Relaxed structures: YZrZn2

Films of YZrZn2 with (110) faces were cut to different thicknesses. Each has the bulk's composition, and bare surfaces. Indices refer to the conventional cell of the ordered crystal (P4/mmm). The in-plane lattice was held at the bulk's, and all atoms relaxed.

YZrZn2 (P4/mmm), relaxed in PBEsol:
{"group": "P4/mmm", "cell": {"a": 3.401, "c": 6.795}, "sites": [["Y", "1a", 0, 0, 0], ["Zn", "2h", 0.5, 0.5, 0.2735], ["Zr", "1b", 0, 0, 0.5]]}

YZrZn2 (P4/mmm), relaxed in r2SCAN+SOC:
{"group": "P4/mmm", "cell": {"a": 3.428, "c": 6.909}, "sites": [["Y", "1a", 0, 0, 0], ["Zn", "2h", 0.5, 0.5, 0.274], ["Zr", "1b", 0, 0, 0.5]]}

The (110) surface of YZrZn2 (P4/mmm), 4.8 Å film, relaxed in r2SCAN:
8
Lattice="6.9097 0 0 0 4.8477 0 0 0 15.4043" pbc="T T F"
Y 0 2.424 6.264
Zr 3.455 2.424 6.518
Zn 1.873 0 6.626
Zn 5.037 0 6.626
Zn 1.873 2.424 8.778
Zn 5.037 2.424 8.778
Zr 3.455 0 8.886
Y 0 0 9.14

The (110) surface of YZrZn2 (P4/mmm), 4.8 Å film, relaxed in PBEsol:
8
Lattice="6.7953 0 0 0 4.8102 0 0 0 15.4043" pbc="T T F"
Y 0 2.405 6.262
Zr 3.398 2.405 6.533
Zn 1.806 0 6.65
Zn 4.99 0 6.65
Zn 1.806 2.405 8.755
Zn 4.99 2.405 8.755
Zr 3.398 0 8.872
Y 0 0 9.143

The (110) surface of YZrZn2 (P4/mmm), 4.8 Å film, relaxed in r2SCAN+SOC:
8
Lattice="6.9093 0 0 0 4.8474 0 0 0 15.4043" pbc="T T F"
Y 0 2.424 6.259
Zr 3.455 2.424 6.459
Zn 1.899 0 6.656
Zn 5.01 0 6.656
Zn 1.899 2.424 8.748
Zn 5.01 2.424 8.748
Zr 3.455 0 8.945
Y 0 0 9.145

The (110) surface of YZrZn2 (P4/mmm), 7.2 Å film, relaxed in r2SCAN:
12
Lattice="6.9097 0 0 0 4.8477 0 0 0 17.8086" pbc="T T F"
Y 0 2.424 6.221
Zn 1.935 0 6.507
Zn 4.975 0 6.507
Zr 3.455 2.424 6.792
Y 0 0 8.904
Zr 3.455 0 8.904
Zn 1.62 2.424 8.904
Zn 5.289 2.424 8.904
Zr 3.455 2.424 11.017
Zn 1.935 0 11.302
Zn 4.975 0 11.302
Y 0 2.424 11.588

The (110) surface of YZrZn2 (P4/mmm), 7.2 Å film, relaxed in PBEsol:
12
Lattice="6.7953 0 0 0 4.8102 0 0 0 17.8086" pbc="T T F"
Y 0 2.405 6.263
Zn 1.884 0 6.522
Zn 4.911 0 6.522
Zr 3.398 2.405 6.834
Y 0 0 8.904
Zr 3.398 0 8.904
Zn 1.572 2.405 8.904
Zn 5.224 2.405 8.904
Zr 3.398 2.405 10.975
Zn 1.884 0 11.287
Zn 4.911 0 11.287
Y 0 2.405 11.545

The (110) surface of YZrZn2 (P4/mmm), 7.2 Å film, relaxed in r2SCAN+SOC:
12
Lattice="6.9093 0 0 0 4.8474 0 0 0 17.8086" pbc="T T F"
Y 0 2.424 6.221
Zn 1.935 0 6.507
Zn 4.975 0 6.507
Zr 3.455 2.424 6.792
Y 0 0 8.904
Zr 3.455 0 8.904
Zn 1.62 2.424 8.904
Zn 5.289 2.424 8.904
Zr 3.455 2.424 11.017
Zn 1.935 0 11.301
Zn 4.975 0 11.301
Y 0 2.424 11.588

The (110) surface of YZrZn2 (P4/mmm), 9.6 Å film, relaxed in r2SCAN:
16
Lattice="6.9097 0 0 0 4.8477 0 0 0 20.2128" pbc="T T F"
Y 0 2.424 6.199
Zn 2.044 0 6.55
Zn 4.865 0 6.55
Zr 3.455 2.424 6.842
Y 0 0 8.742
Zn 1.614 2.424 8.922
Zn 5.296 2.424 8.922
Zr 3.455 0 9.098
Zr 3.455 2.424 11.115
Zn 1.614 0 11.291
Zn 5.296 0 11.291
Y 0 2.424 11.471
Zr 3.455 0 13.371
Zn 2.044 2.424 13.663
Zn 4.865 2.424 13.663
Y 0 0 14.013

The (110) surface of YZrZn2 (P4/mmm), 9.6 Å film, relaxed in PBEsol:
16
Lattice="6.7953 0 0 0 4.8102 0 0 0 20.2128" pbc="T T F"
Y 0 2.405 6.251
Zn 2 0 6.566
Zn 4.795 0 6.566
Zr 3.398 2.405 6.88
Y 0 0 8.749
Zn 1.578 2.405 8.941
Zn 5.217 2.405 8.941
Zr 3.398 0 9.102
Zr 3.398 2.405 11.11
Zn 1.578 0 11.272
Zn 5.217 0 11.272
Y 0 2.405 11.464
Zr 3.398 0 13.333
Zn 2 2.405 13.647
Zn 4.795 2.405 13.647
Y 0 0 13.962

The (110) surface of YZrZn2 (P4/mmm), 9.6 Å film, relaxed in r2SCAN+SOC:
16
Lattice="6.9093 0 0 0 4.8474 0 0 0 20.2128" pbc="T T F"
Y 0 2.424 6.199
Zn 2.044 0 6.55
Zn 4.865 0 6.55
Zr 3.455 2.424 6.842
Y 0 0 8.742
Zn 1.614 2.424 8.922
Zn 5.296 2.424 8.922
Zr 3.455 0 9.097
Zr 3.455 2.424 11.115
Zn 1.614 0 11.291
Zn 5.296 0 11.291
Y 0 2.424 11.471
Zr 3.455 0 13.371
Zn 2.044 2.424 13.663
Zn 4.865 2.424 13.663
Y 0 0 14.014
